Crystal record: Ba4AsBrCl4 (Cm)

This crystal was modelled from Ba4AsBr5 (Immm) by replacing 80% of the Br by Cl in an ordered pattern.

Our DFT code relaxed the cell in HSE06, with our DFT code's soft PAW datasets, plane waves to 420 eV, Gaussian smearing of 0.02 eV, and energies, forces and stresses corrected to twice the k-points along each axis by r2SCAN's change. A copy was also relaxed with r2SCAN (our DFT code) and the machine-learned potential PET-OMat-S.

Computing times, on virtual CPUs of a shared AMD EPYC server
Method | k-points | One run
HSE06 (our DFT code) | 3×3×3 | 69 s on 2 CPUs
r2SCAN (our DFT code) | 5×5×5 | 2.8 min on 1 CPU
LAK (VASP) | 5×5×5 | not given
DD-r2SCANH (our DFT code) | 3×3×3 | 2 min on 2 CPUs
PET-OMat-S | n/a | under 1 s on 1 CPU
One run is the wall time to compute the 10-atom cell from scratch, at fixed geometry with those k-points, plus any analysis of its bands, orbitals and charges, which differs between methods. One run of DD-r2SCANH (our DFT code) leaves out the run for its permittivity. Semilocal runs correct the energies, forces and stresses of HSE06 (our DFT code) for a coarse k-mesh, and a single run's time leaves them out.

The formation energy's elemental references include the Br2 molecule. The HSE06 k-mesh is coarse, which can put its gap about 0.05 eV off.

The crystal is monoclinic (Cm). Its primitive cell in JSON:
{"lattice_angstrom": [[-4.8142, 0.0, 0.0], [0.0, 8.6918, -0.1777], [2.4071, -4.1607, -8.9004]], "species": ["As", "Cl", "Cl", "Cl", "Cl", "Br", "Ba", "Ba", "Ba", "Ba"], "fractional": [[0.5014, 0.5005, 0.0027], [0.4958, 0.9952, 0.9916], [0.8307, 0.0949, 0.6614], [0.823, 0.5558, 0.6461], [0.1761, 0.4398, 0.3522], [0.1734, 0.9246, 0.3469], [0.0038, 0.2525, 0.0075], [0.9936, 0.743, 0.9872], [0.6859, 0.6798, 0.3718], [0.3163, 0.3139, 0.6327]]}

Band gap (eV): HSE06 gives 2.33, r2SCAN gives 1.87
Formation energy (eV/atom): HSE06 gives −2.369, r2SCAN gives −2.503, PET-OMat-S gives −2.281
Volume per atom (Å³): HSE06 gives 37.60, r2SCAN gives 37.32, PET-OMat-S gives 38.53
Bulk modulus (GPa): PET-OMat-S gives 19

In HSE06 the gap is direct. The hybrid DD-r2SCANH in our DFT code disagrees on the band gap, giving 3.34 eV.

At 0 K, HSE06 finds no imaginary vibration at the zone centre.